Relaxed structures from a DFT study of C on Cu's site in Cu2O (Pn-3m)

They can include metastable forms and reference structures, such as a clean host or a free molecule. Learned potentials proposed many of the starting structures, and made any amorphous part.

A periodic cell (1 C, 35 Cu and 18 O atoms, charge +1), relaxed in r2SCAN:
54
Lattice="0 -4.2466 -8.4931 -8.4931 0 4.2466 -4.2466 8.4931 0" pbc="T T T"
C -0.587 -3.924 -8.209
O -3.127 0.968 -7.364
Cu -6.189 4.322 -6.643
Cu -4.483 -2.065 -6.254
Cu -2.021 -0.093 -6.331
Cu -6.444 0.043 -6.341
Cu -4.205 1.967 -6.233
O -9.568 3.133 -5.353
O -5.319 3.179 -5.374
O -0.895 -1.128 -5.292
O -5.522 -1.029 -5.123
Cu -6.651 -2.298 -4.336
Cu -6.38 2.11 -4.281
Cu -8.579 4.257 -4.261
Cu -4.291 4.295 -4.296
Cu -2.053 -2.116 -4.25
Cu -8.528 -0.02 -4.24
Cu -10.534 1.995 -4.237
Cu -2.122 2.105 -4.242
Cu -4.296 -0.032 -4.138
O -7.801 -3.673 -3.578
O -7.441 5.319 -3.257
O -7.443 1.052 -3.175
O -3.103 0.978 -3.122
Cu -10.843 3.983 -2.336
Cu -6.389 -0.074 -2.152
Cu -6.374 4.279 -2.167
Cu -8.215 -2.159 -2.144
Cu -4.21 -2.121 -2.149
Cu -4.214 2.104 -2.139
Cu -8.543 2.151 -2.147
Cu -1.94 0.008 -2.021
Cu -3.993 6.63 -1.9
O -5.275 -1.081 -1.068
O -9.646 3.236 -1.114
O -5.284 3.224 -1.12
O -4.94 7.792 -0.656
Cu -8.5 4.29 -0.099
Cu -6.378 2.197 -0.022
Cu -4.26 4.305 -0.021
Cu -10.672 6.388 -0.042
Cu -6.194 6.478 0.034
Cu -8.49 0.023 0.097
Cu -4.323 0.064 0.054
Cu -1.789 1.821 0.068
O -7.376 5.356 0.934
O -7.446 1.177 1.106
O -11.809 5.427 1.059
O -3.395 1.208 1.151
Cu -8.559 2.329 2.039
Cu -8.451 6.393 2.039
Cu -6.321 0.045 2.074
Cu -10.764 4.327 2.125
O -9.69 3.257 3.176

A periodic cell (1 C, 35 Cu and 18 O atoms, charge +2, atomic moments summing to 1 μB), relaxed in r2SCAN:
54
Lattice="0 -4.2466 -8.4931 -8.4931 0 4.2466 -4.2466 8.4931 0" pbc="T T T"
C -0.675 -3.879 -8.184
O -3.118 0.986 -7.374
Cu -6.256 4.282 -6.567
Cu -6.379 0.007 -6.362
Cu -4.435 -2.162 -6.312
Cu -2.022 -0.077 -6.33
Cu -4.182 1.99 -6.233
O -9.54 3.119 -5.366
O -5.254 3.235 -5.368
O -0.93 -1.114 -5.263
O -5.459 -1.101 -5.178
Cu -6.656 -2.278 -4.325
Cu -6.313 2.159 -4.274
Cu -8.571 4.253 -4.266
Cu -2.07 -2.106 -4.21
Cu -8.469 -0.008 -4.226
Cu -4.302 -0.029 -4.192
Cu -10.529 2.017 -4.239
Cu -4.247 4.317 -4.233
O -7.911 -3.583 -3.555
O -3.118 0.987 -3.169
O -7.416 1.118 -3.192
O -7.448 5.307 -3.238
Cu -10.887 4.066 -2.335
Cu -6.416 -0.061 -2.179
Cu -4.204 2.108 -2.157
Cu -8.548 2.187 -2.172
Cu -8.521 6.336 -2.166
Cu -8.243 -2.116 -2.117
Cu -1.966 0.029 -2.051
Cu -6.362 4.288 -2.148
Cu -4.05 6.651 -1.852
O -5.367 -1.135 -1.098
O -5.259 3.225 -1.119
O -9.671 3.265 -1.148
O -5.016 7.862 -0.631
Cu -8.518 4.283 -0.1
Cu -4.364 -0.013 -0.014
Cu -1.963 1.918 0.035
Cu -10.612 2.118 -0.018
Cu -6.305 2.163 -0.022
Cu -4.246 4.304 -0.015
Cu -10.713 6.352 0.002
Cu -6.207 6.466 0.036
Cu -8.489 0.019 0.106
O -7.354 5.307 0.938
O -7.395 1.148 1.079
O -3.361 1.084 1.08
O -11.788 5.412 1.181
Cu -8.475 2.308 2.021
Cu -8.45 6.334 2.029
Cu -6.296 0.03 2.075
Cu -10.676 4.308 2.188
O -9.584 3.203 3.203

A periodic cell (1 C, 35 Cu and 18 O atoms, charge +1), relaxed in r2SCAN:
54
Lattice="0 -4.2466 -8.4931 -8.4931 0 4.2466 -4.2466 8.4931 0" pbc="T T T"
O -3.235 1.216 -7.429
Cu -4.232 -2.09 -6.456
Cu -2.222 0.145 -6.335
Cu -6.533 4.199 -6.313
Cu -4.378 2.032 -6.222
O -5.288 -1.049 -5.344
O -1.174 -0.943 -5.28
O -9.581 3.124 -5.312
O -5.407 3.206 -5.225
Cu -6.17 -2.518 -4.577
Cu -8.386 4.202 -4.378
Cu -2.165 -2.084 -4.228
Cu -8.515 -0.098 -4.207
Cu -4.23 -0.017 -4.236
Cu -6.485 2.126 -4.194
Cu -2.081 2.084 -4.142
Cu -11.03 2.722 -4.101
Cu -4.292 4.186 -4.128
C -11.339 4.627 -3.716
O -7.543 1.039 -3.152
O -7.445 5.274 -3.206
O -3.143 0.971 -3.114
O -12.337 4.92 -2.983
Cu -8.781 -1.973 -2.293
Cu -4.322 -2.177 -2.199
Cu -6.501 -0.078 -2.132
Cu -4.185 2.087 -2.087
Cu -6.367 4.257 -2.114
Cu -4.257 6.385 -2.074
Cu -2.018 -0.046 -2.043
Cu -8.531 2.129 -2.045
Cu -11.002 4.063 -1.768
O -5.416 -1.163 -1.124
O -5.227 3.231 -1.097
O -9.559 3.211 -0.966
O -5.125 7.531 -0.957
Cu -4.304 -0.086 -0.08
Cu -6.296 2.166 -0.055
Cu -8.511 0.038 0.01
Cu -2.159 2.106 -0.028
Cu -8.436 4.271 0.041
Cu -4.218 4.32 0.005
Cu -10.684 6.295 0.009
Cu -6.262 6.456 -0.025
O -3.234 1.008 0.99
O -7.326 1.057 0.985
O -7.355 5.386 1.023
O -11.692 5.255 1.145
Cu -6.245 -0.075 1.957
Cu -8.373 2.104 2.074
Cu -10.573 4.176 2.143
Cu -6.318 4.284 2.076
Cu -8.5 6.341 2.11
O -9.491 3.079 3.164

A periodic cell (1 C, 35 Cu and 18 O atoms, charge +1), relaxed in r2SCAN:
54
Lattice="0 -4.2466 -8.4931 -8.4931 0 4.2466 -4.2466 8.4931 0" pbc="T T T"
O -3.205 1.002 -7.379
Cu -2.064 -0.045 -6.363
Cu -6.39 0.102 -6.376
Cu -4.272 -1.983 -6.346
Cu -4.282 2.066 -6.333
Cu -6.505 4.259 -6.318
O -0.919 -1.129 -5.391
O -5.257 -0.85 -5.294
O -5.374 3.177 -5.347
O -9.628 3.212 -5.211
C -7.397 -3.042 -4.514
Cu -2.029 -2.094 -4.264
Cu -4.255 4.251 -4.339
Cu -8.55 0.076 -4.192
Cu -4.114 0.135 -4.245
Cu -10.602 2.027 -4.187
Cu -6.409 2.158 -4.206
Cu -8.489 4.261 -4.19
Cu -5.807 -2.173 -3.978
O -8.056 -3.649 -3.624
O -7.366 5.338 -3.201
O -7.437 1.079 -3.112
O -3.006 1.115 -3.141
Cu -10.926 4.222 -2.331
Cu -8.717 -2.46 -2.247
Cu -2.047 -0.079 -2.103
Cu -6.351 -0.045 -2.135
Cu -4.167 2.102 -2.095
Cu -8.561 2.183 -2.123
Cu -6.379 4.22 -2.109
Cu -8.446 6.348 -2.107
Cu -4.297 6.316 -2.111
O -9.68 3.355 -1.21
O -5.333 -1.136 -1.056
O -5.315 3.123 -1.079
O -5.299 7.361 -1.016
Cu -8.589 4.304 -0.056
Cu -4.263 -0.053 -0.005
Cu -8.448 -0.026 -0.029
Cu -6.404 2.123 0.011
Cu -10.573 2.22 -0.048
Cu -4.278 4.212 0.007
Cu -10.68 6.29 -0.038
Cu -6.436 6.329 -0.049
Cu -2.281 2.2 0.082
O -7.475 1.082 1.072
O -3.319 1.073 1.113
O -11.707 5.246 1.066
O -7.54 5.33 1.067
Cu -10.618 4.196 2.149
Cu -8.565 6.416 2.17
Cu -6.546 0.089 2.361
Cu -8.434 2.033 2.37
O -9.581 3.163 3.291

A periodic cell (1 C, 79 Cu and 40 O atoms, charge +1), relaxed in r2SCAN:
120
Lattice="4.2466 8.4931 8.4931 8.4931 -4.2466 8.4931 4.2466 8.4931 -8.4931" pbc="T T T"
O 4.63 9.174 -7.289
Cu 5.957 8.365 -6.022
Cu 6.327 10.56 -4.265
Cu 6.426 6.383 -4.209
O 5.328 5.34 -3.157
O 5.29 9.532 -3.15
Cu 2.142 4.221 -2.134
Cu 6.398 4.247 -2.127
Cu 8.575 6.302 -2.101
Cu 4.235 6.358 -2.077
Cu 6.395 8.477 -2.109
Cu 8.537 10.608 -2.107
Cu 6.415 12.729 -2.121
O 3.24 3.182 -1.089
O 7.469 7.381 -1.091
O 7.485 11.688 -1.051
Cu 2.356 1.7 -0.37
Cu 4.274 4.248 -0.009
Cu 8.523 4.254 -0.014
Cu 6.391 6.357 0.001
Cu 10.588 6.388 -0.009
Cu 8.479 8.496 -0.028
Cu 6.385 10.633 -0.024
Cu 8.513 12.819 -0.007
C 1.39 0.388 0.494
O 5.302 1.049 1.02
O 5.309 9.579 1.029
O 9.506 9.611 1.018
O 9.558 13.932 1.035
O 5.308 5.317 1.072
O 9.531 5.347 1.079
Cu 12.446 6.51 1.949
Cu 4.206 2.104 2.047
Cu 8.509 2.157 2.056
Cu 6.355 4.236 2.131
Cu 4.229 6.378 2.114
Cu 8.435 6.383 2.128
Cu 6.358 8.514 2.106
Cu 8.465 10.702 2.071
Cu 10.621 12.866 2.094
Cu 10.465 4.234 2.218
Cu 10.536 8.593 2.152
Cu 8.419 14.775 2.228
O 3.121 3.112 3.133
O 7.431 11.794 3.131
O 3.189 -1.004 3.193
O 7.419 3.149 3.167
O 11.617 3.197 3.233
O 7.381 7.44 3.201
O 11.59 7.537 3.235
O 11.666 11.792 3.167
Cu 8.463 -0.025 4.238
Cu 4.17 4.199 4.213
Cu 8.485 4.218 4.231
Cu 4.258 8.506 4.204
Cu 8.485 8.499 4.226
Cu 6.401 10.674 4.157
Cu 10.637 10.668 4.205
Cu 8.498 12.815 4.235
Cu 4.274 0.001 4.281
Cu 6.385 2.089 4.255
Cu 10.577 2.111 4.295
Cu 12.673 4.223 4.334
Cu 6.322 6.361 4.26
Cu 10.565 6.411 4.277
Cu 12.721 8.535 4.275
Cu 12.781 12.755 4.28
O 5.396 9.55 5.206
O 9.598 9.558 5.243
O 9.522 1.015 5.329
O 5.218 5.288 5.278
O 9.547 5.277 5.312
O 13.845 9.541 5.314
O 5.357 1.027 5.352
O 13.919 13.704 5.386
Cu 6.518 8.452 6.173
Cu 8.603 -2.148 6.308
Cu 6.325 4.23 6.305
Cu 8.574 10.675 6.289
Cu 6.428 -0.059 6.391
Cu 8.473 2.114 6.372
Cu 10.605 4.223 6.394
Cu 8.442 6.29 6.391
Cu 4.258 6.409 6.405
Cu 12.722 6.369 6.392
Cu 10.61 8.49 6.356
Cu 12.784 10.615 6.364
Cu 15.056 12.712 6.478
O 7.505 -1.163 7.411
O 7.42 3.225 7.398
O 7.41 7.405 7.42
O 11.663 7.442 7.449
O 11.711 11.671 7.42
O 11.646 3.157 7.479
O 16.193 11.796 7.578
Cu 8.632 8.448 8.344
Cu 8.457 -0.076 8.542
Cu 10.567 2.089 8.527
Cu 6.333 2.192 8.468
Cu 8.5 4.237 8.487
Cu 12.726 4.235 8.51
Cu 10.571 6.39 8.489
Cu 12.758 8.535 8.454
Cu 10.641 10.611 8.479
Cu 14.995 10.731 8.458
Cu 5.945 6.974 8.604
O 13.838 9.657 9.436
O 9.474 1.04 9.584
O 9.515 5.329 9.561
Cu 14.864 8.596 10.54
Cu 10.517 -0.048 10.631
Cu 8.439 2.179 10.605
Cu 10.583 4.259 10.609
Cu 12.737 6.387 10.592
Cu 10.585 8.484 10.609
Cu 8.494 6.388 10.661
O 11.659 3.201 11.658
O 11.644 7.411 11.666
Cu 10.631 2.131 12.741
Cu 10.643 6.317 12.767

A periodic cell (1 C, 35 Cu and 18 O atoms, charge +1), relaxed in r2SCAN:
54
Lattice="0 -4.2466 -8.4931 -8.4931 0 4.2466 -4.2466 8.4931 0" pbc="T T T"
O -3.086 1.005 -7.365
Cu -4.267 -2.141 -6.315
Cu -1.997 -0.096 -6.344
Cu -6.331 -0.034 -6.319
Cu -6.444 4.226 -6.271
Cu -4.219 1.938 -6.221
O -9.635 3.167 -5.432
O -0.904 -1.162 -5.286
O -5.356 3.084 -5.28
O -5.39 -1.173 -5.188
Cu -8.508 -0.066 -4.297
Cu -10.525 2.018 -4.269
Cu -2.111 2.062 -4.255
Cu -8.621 4.242 -4.307
Cu -4.293 4.241 -4.29
Cu -2.066 -2.144 -4.219
Cu -4.231 -0.113 -4.186
Cu -6.417 2.013 -4.207
Cu -6.458 -2.234 -4.019
O -12.131 4.75 -3.423
O -7.482 5.27 -3.253
O -3.066 0.907 -3.148
O -7.485 0.954 -3.131
Cu -10.839 3.903 -2.28
Cu -8.543 -2.347 -2.215
Cu -4.111 2.091 -2.159
Cu -6.356 4.273 -2.181
Cu -8.483 6.351 -2.155
Cu -6.34 -0.111 -2.148
Cu -8.542 2.09 -2.097
Cu -1.968 -0.141 -2.033
Cu -4.188 6.572 -2.042
O -5.182 3.259 -1.185
O -9.601 3.224 -1.064
O -5.208 -1.062 -1.028
O -4.872 7.694 -0.583
Cu -6.301 2.247 -0.123
Cu -2.136 2.278 -0.063
Cu -8.454 4.311 -0.076
Cu -8.417 0.032 0.001
Cu -4.098 0.018 0.008
Cu -4.17 4.279 -0.018
Cu -10.617 6.411 -0.005
Cu -6.075 6.491 0.323
O -7.399 1.253 0.945
O -7.326 5.299 1.03
O -11.811 5.42 1.007
O -3.091 1.153 1.086
Cu -6.324 0.082 1.933
Cu -10.669 4.362 2.018
Cu -8.463 6.37 2.052
Cu -8.443 1.684 2.581
O -9.568 3.264 2.992
C -8.466 0.369 3.871

A periodic cell (1 C, 35 Cu and 18 O atoms, charge +1), relaxed in HSE06:
54
Lattice="0 -4.2466 -8.4931 -8.4931 0 4.2466 -4.2466 8.4931 0" pbc="T T T"
O -3.228 1.328 -7.377
Cu -4.26 -2.055 -6.435
Cu -6.341 0.061 -6.395
Cu -2.199 0.156 -6.38
Cu -6.543 4.254 -6.325
Cu -4.411 2.115 -6.198
O -1.173 -0.992 -5.36
O -9.546 3.233 -5.374
O -5.325 -1.036 -5.321
O -5.461 3.253 -5.199
Cu -6.225 -2.488 -4.568
Cu -8.392 4.237 -4.321
Cu -2.17 -2.077 -4.243
Cu -8.518 -0.086 -4.236
Cu -4.263 -0.015 -4.213
Cu -6.469 2.114 -4.168
Cu -10.723 2.433 -4.221
Cu -2.077 2.061 -4.135
Cu -4.337 4.252 -4.136
C -11.335 4.599 -3.73
O -7.518 0.996 -3.157
O -7.412 5.282 -3.174
O -3.18 0.992 -3.116
O -12.316 4.679 -3.027
Cu -8.846 -2.243 -2.2
Cu -8.539 6.302 -2.154
Cu -6.458 -0.103 -2.147
Cu -2.046 -0.034 -2.068
Cu -8.509 2.095 -2.061
Cu -4.202 2.107 -2.07
Cu -6.319 4.274 -2.08
Cu -4.245 6.418 -2.089
Cu -10.954 4.021 -1.724
O -5.393 -1.168 -1.107
O -5.191 3.259 -1.032
O -5.156 7.541 -0.998
O -9.515 3.163 -0.945
Cu -4.297 -0.07 -0.073
Cu -8.532 0.009 -0.053
Cu -2.165 2.094 -0.024
Cu -6.303 2.178 -0.048
Cu -8.418 4.271 0.037
Cu -4.195 4.404 0.036
Cu -10.689 6.297 -0.014
Cu -6.265 6.476 -0.03
O -7.399 1.078 0.942
O -3.271 1.051 1.003
O -7.354 5.4 1.02
O -11.695 5.277 1.127
Cu -6.319 -0.014 1.941
Cu -8.434 2.084 2.077
Cu -8.477 6.396 2.08
Cu -10.594 4.212 2.165
O -9.521 3.089 3.173

A periodic cell (1 C, 35 Cu and 18 O atoms, charge +2, net moment 1 μB), relaxed in HSE06:
54
Lattice="0 -4.2466 -8.4931 -8.4931 0 4.2466 -4.2466 8.4931 0" pbc="T T T"
C -0.669 -3.876 -8.183
O -3.125 1.004 -7.402
Cu -6.286 4.288 -6.515
Cu -4.357 -2.126 -6.313
Cu -2.06 -0.055 -6.33
Cu -4.202 2.021 -6.297
O -9.534 3.143 -5.35
O -5.249 3.248 -5.377
O -0.979 -1.095 -5.259
O -5.435 -1.104 -5.204
Cu -6.643 -2.286 -4.376
Cu -6.327 2.169 -4.291
Cu -8.513 4.239 -4.267
Cu -2.087 -2.106 -4.2
Cu -8.467 -0.005 -4.233
Cu -4.277 -0.047 -4.204
Cu -10.541 2.05 -4.243
Cu -4.246 4.319 -4.223
O -7.944 -3.561 -3.548
O -3.12 1 -3.189
O -7.414 1.113 -3.205
O -7.442 5.309 -3.204
Cu -10.88 4.068 -2.323
Cu -6.417 -0.043 -2.177
Cu -4.189 2.108 -2.163
Cu -8.522 2.179 -2.154
Cu -8.54 6.34 -2.157
Cu -8.287 -2.104 -2.091
Cu -6.341 4.286 -2.132
Cu -1.989 0.056 -2.048
Cu -4.042 6.638 -1.853
O -9.653 3.263 -1.152
O -5.388 -1.13 -1.1
O -5.246 3.209 -1.116
O -5.028 7.889 -0.609
Cu -8.52 4.282 -0.085
Cu -4.342 -0.031 -0.034
Cu -2.022 1.961 0.048
Cu -10.618 2.137 -0.031
Cu -6.332 2.163 -0.044
Cu -4.22 4.257 -0.006
Cu -10.701 6.341 0.009
Cu -8.473 0.02 0.062
Cu -6.239 6.47 0.055
O -7.375 5.309 0.965
O -7.386 1.12 1.064
O -3.316 1.061 1.066
O -11.765 5.395 1.186
Cu -8.482 2.236 2.04
Cu -6.315 0.013 2.084
Cu -6.385 4.238 2.123
Cu -8.453 6.342 2.06
Cu -10.655 4.268 2.175
O -9.567 3.159 3.224

A periodic cell (1 C, 35 Cu and 18 O atoms, charge +1), relaxed in DD-RSH-CAM:
54
Lattice="0 -4.2466 -8.4931 -8.4931 0 4.2466 -4.2466 8.4931 0" pbc="T T T"
O -3.179 1.003 -7.388
Cu -4.181 -2.016 -6.482
Cu -4.299 2.045 -6.377
Cu -6.481 4.197 -6.397
Cu -2.095 -0.008 -6.298
Cu -0.41 -2.433 -6.248
O -5.085 -0.746 -5.504
O -5.331 3.195 -5.372
O -9.624 3.142 -5.252
O -1.044 -1.036 -5.197
Cu -6.2 -1.826 -4.535
Cu -6.373 2.142 -4.263
Cu -4.291 4.202 -4.255
Cu -2.168 -2.074 -4.165
Cu -8.49 -0.03 -4.226
Cu -4.105 0.117 -4.215
Cu -10.637 2.046 -4.204
Cu -8.563 4.215 -4.224
C -7.281 -3.073 -3.878
O -12.244 4.741 -3.294
O -7.415 1.044 -3.215
O -7.526 5.309 -3.203
O -3.101 1.032 -2.99
Cu -6.436 -0.076 -2.165
Cu -8.625 6.317 -2.155
Cu -8.453 2.057 -2.077
Cu -4.246 2.11 -2.055
Cu -6.439 4.263 -2.14
Cu -4.25 6.339 -2.066
Cu -2.008 -0.051 -1.976
Cu -10.914 3.768 -1.974
O -5.464 -1.173 -1.086
O -5.35 3.21 -1.098
O -9.501 3.082 -0.966
O -5.148 7.449 -0.955
Cu -4.351 -0.097 -0.052
Cu -2.189 2.076 0.014
Cu -6.36 2.151 0.006
Cu -8.504 4.263 0.012
Cu -4.258 4.251 -0.027
Cu -10.744 6.256 -0.022
Cu -6.33 6.437 -0.036
Cu -8.441 0.014 0.094
Cu -10.519 2.048 0.164
O -3.279 0.985 1.013
O -7.489 5.43 0.992
O -7.373 1.112 1.128
O -11.745 5.216 1.094
Cu -6.317 4.437 1.993
Cu -8.561 6.399 2.115
Cu -6.379 -0.01 2.169
Cu -8.478 2.132 2.173
Cu -10.64 4.192 2.174
O -9.563 3.138 3.257

A periodic cell (1 C, 35 Cu and 18 O atoms, charge +2, net moment 1 μB), relaxed in DD-RSH-CAM:
54
Lattice="0 -4.2466 -8.4931 -8.4931 0 4.2466 -4.2466 8.4931 0" pbc="T T T"
C -0.65 -3.913 -8.179
O -3.152 1.054 -7.434
Cu -6.291 4.294 -6.472
Cu -2.125 -0.058 -6.374
Cu -6.392 -0.002 -6.356
Cu -4.313 -2.117 -6.331
Cu -4.22 2.059 -6.316
O -5.377 -1.082 -5.254
O -1.062 -1.109 -5.293
O -9.526 3.19 -5.336
O -5.268 3.24 -5.342
Cu -6.625 -2.261 -4.396
Cu -10.546 2.085 -4.259
Cu -6.353 2.164 -4.273
Cu -2.109 -2.124 -4.199
Cu -8.453 -0.022 -4.232
Cu -4.244 -0.006 -4.242
Cu -8.492 4.257 -4.248
Cu -4.238 4.296 -4.213
O -7.927 -3.607 -3.584
O -7.415 1.085 -3.188
O -3.135 1.051 -3.187
O -7.43 5.305 -3.159
Cu -10.883 4.079 -2.292
Cu -6.427 -0.081 -2.177
Cu -8.215 -2.027 -2.127
Cu -1.982 0.049 -2.077
Cu -4.191 2.135 -2.143
Cu -8.522 2.17 -2.15
Cu -6.326 4.269 -2.102
Cu -8.517 6.344 -2.132
Cu -4.054 6.606 -1.879
O -5.353 -1.104 -1.103
O -5.262 3.183 -1.07
O -9.627 3.259 -1.133
O -5.035 7.867 -0.609
Cu -8.538 -0.028 0.029
Cu -4.313 -0.017 -0.023
Cu -2.033 2.001 0.032
Cu -6.37 2.126 -0.033
Cu -10.618 2.175 -0.01
Cu -8.532 4.286 -0.047
Cu -4.208 4.255 -0.018
Cu -10.664 6.329 -0.005
Cu -6.276 6.476 0.065
O -7.437 1.048 1.03
O -7.404 5.312 1.009
O -3.283 1.074 1.068
O -11.73 5.361 1.158
Cu -8.488 2.187 2.031
Cu -6.34 0.006 2.084
Cu -8.461 6.363 2.093
Cu -10.631 4.255 2.163
O -9.54 3.159 3.213

A periodic cell (36 Cu and 18 O atoms), relaxed in DD-RSH-CAM:
54
Lattice="0 -4.2466 -8.4931 -8.4931 0 4.2466 -4.2466 8.4931 0" pbc="T T T"
O -3.184 1.049 -7.422
Cu -4.258 -2.103 -6.379
Cu -2.111 -0.004 -6.366
Cu -4.243 2.127 -6.377
Cu -6.38 4.256 -6.388
O -1.038 -1.058 -5.311
O -5.312 -1.023 -5.323
O -9.574 3.192 -5.309
O -5.303 3.206 -5.334
Cu -6.36 -2.088 -4.261
Cu -2.114 -2.112 -4.261
Cu -6.364 2.15 -4.267
Cu -8.505 4.266 -4.262
Cu -4.243 4.256 -4.254
Cu -8.47 -4.228 -4.249
Cu -8.488 0.021 -4.249
Cu -4.244 0.024 -4.246
Cu -10.626 2.12 -4.239
Cu -2.139 2.131 -4.249
O -7.406 -3.152 -3.2
O -7.423 1.095 -3.198
O -3.18 1.071 -3.167
O -7.443 5.337 -3.206
Cu -8.466 -2.106 -2.129
Cu -4.255 -2.1 -2.135
Cu -6.372 0.026 -2.132
Cu -2.106 0.008 -2.107
Cu -8.501 2.142 -2.141
Cu -4.252 2.144 -2.128
Cu -10.615 4.264 -2.14
Cu -6.383 4.276 -2.144
Cu -4.237 6.369 -2.114
O -5.325 -1.051 -1.07
O -9.573 3.184 -1.075
O -5.323 3.214 -1.084
O -5.289 7.438 -1.05
Cu -8.482 0.017 -0.003
Cu -4.264 0.009 -0.008
Cu -2.131 2.126 -0.003
Cu -6.376 2.152 -0.014
Cu -8.514 4.255 -0.015
Cu -4.255 4.254 -0.004
Cu -10.621 6.375 0.001
Cu -6.374 6.385 -0.003
O -7.457 5.326 1.047
O -7.427 1.089 1.057
O -3.204 1.07 1.055
O -11.674 5.307 1.068
Cu -6.375 0.019 2.121
Cu -8.488 2.14 2.127
Cu -10.614 4.245 2.13
Cu -6.387 4.273 2.11
Cu -8.514 6.383 2.115
O -9.552 3.189 3.196

A periodic cell (1 C, 35 Cu and 18 O atoms, charge +1), relaxed in HSE06:
54
Lattice="0 -4.2466 -8.4931 -8.4931 0 4.2466 -4.2466 8.4931 0" pbc="T T T"
O -3.177 0.972 -7.387
Cu -4.22 -2.034 -6.455
Cu -4.273 2.024 -6.354
Cu -6.503 4.189 -6.362
Cu -0.395 -2.46 -6.252
Cu -2.076 -0.036 -6.314
O -5.125 -0.774 -5.462
O -5.324 3.179 -5.371
O -9.627 3.142 -5.267
O -1 -1.049 -5.223
Cu -6.261 -1.865 -4.54
Cu -6.37 2.143 -4.259
Cu -4.289 4.204 -4.251
Cu -2.134 -2.074 -4.183
Cu -8.507 -0.018 -4.238
Cu -4.105 0.099 -4.201
Cu -10.624 2.027 -4.209
Cu -8.548 4.218 -4.244
C -7.293 -3.055 -3.794
O -7.422 1.054 -3.219
O -12.268 4.708 -3.234
O -7.504 5.322 -3.221
O -3.069 1.025 -3.008
Cu -4.35 -2.163 -2.156
Cu -6.412 -0.052 -2.169
Cu -6.43 4.267 -2.157
Cu -8.477 2.077 -2.103
Cu -4.229 2.097 -2.074
Cu -1.975 -0.045 -1.969
Cu -10.91 3.841 -2.024
Cu -4.24 6.363 -2.044
O -5.453 -1.171 -1.087
O -5.344 3.202 -1.124
O -9.534 3.125 -1.014
O -5.114 7.479 -0.916
Cu -4.359 -0.101 -0.04
Cu -2.225 2.076 0.041
Cu -6.368 2.158 -0.017
Cu -4.265 4.239 -0.036
Cu -8.503 4.267 -0.011
Cu -10.738 6.263 -0.011
Cu -6.304 6.44 -0.028
Cu -8.435 0.024 0.085
Cu -10.523 2.067 0.13
O -3.307 0.974 1.042
O -7.478 5.419 0.982
O -7.383 1.133 1.119
O -11.748 5.227 1.11
Cu -6.327 4.423 2.004
Cu -8.556 6.391 2.108
Cu -6.385 -0.007 2.151
Cu -8.496 2.147 2.169
Cu -10.655 4.189 2.184
O -9.594 3.126 3.271

A periodic cell (1 C, 35 Cu and 18 O atoms, charge +1), relaxed in DD-RSH-CAM:
54
Lattice="0 -4.2466 -8.4931 -8.4931 0 4.2466 -4.2466 8.4931 0" pbc="T T T"
O -3.155 1.024 -7.4
Cu -4.171 -2.045 -6.487
Cu -4.237 2.083 -6.367
Cu -6.469 4.171 -6.392
Cu -2.083 -0.002 -6.317
Cu -0.407 -2.472 -6.196
O -5.072 -0.768 -5.517
O -5.314 3.187 -5.354
O -9.615 3.177 -5.268
O -1.056 -1.033 -5.202
Cu -6.194 -1.877 -4.584
Cu -6.362 2.123 -4.265
Cu -8.5 -0.042 -4.241
Cu -4.111 0.118 -4.231
Cu -10.62 2.077 -4.218
Cu -8.56 4.237 -4.223
Cu -4.308 4.21 -4.232
Cu -2.178 -2.054 -4.147
C -7.317 -3.086 -3.91
O -12.287 4.71 -3.352
O -7.421 1.033 -3.233
O -7.519 5.311 -3.185
O -3.111 1.044 -3.016
Cu -6.446 -0.085 -2.176
Cu -8.454 2.056 -2.101
Cu -4.243 2.113 -2.061
Cu -6.425 4.266 -2.129
Cu -8.643 6.289 -2.137
Cu -4.262 6.346 -2.064
Cu -2.034 -0.046 -1.997
Cu -10.91 4.01 -1.741
O -5.49 -1.19 -1.087
O -5.327 3.217 -1.091
O -9.472 3.077 -0.966
O -5.184 7.45 -0.972
Cu -4.364 -0.119 -0.054
Cu -2.194 2.046 0.019
Cu -6.348 2.151 -0.007
Cu -8.473 4.245 0.026
Cu -4.237 4.265 -0.025
Cu -10.773 6.235 -0.04
Cu -6.343 6.434 -0.032
Cu -8.451 0.023 0.076
Cu -10.509 2.047 0.148
O -3.278 0.947 1.017
O -7.483 5.425 1.012
O -7.375 1.116 1.104
O -11.752 5.217 1.108
Cu -6.302 4.433 1.999
Cu -6.384 -0.001 2.147
Cu -8.554 6.407 2.125
Cu -8.486 2.122 2.158
Cu -10.647 4.179 2.186
O -9.571 3.11 3.258
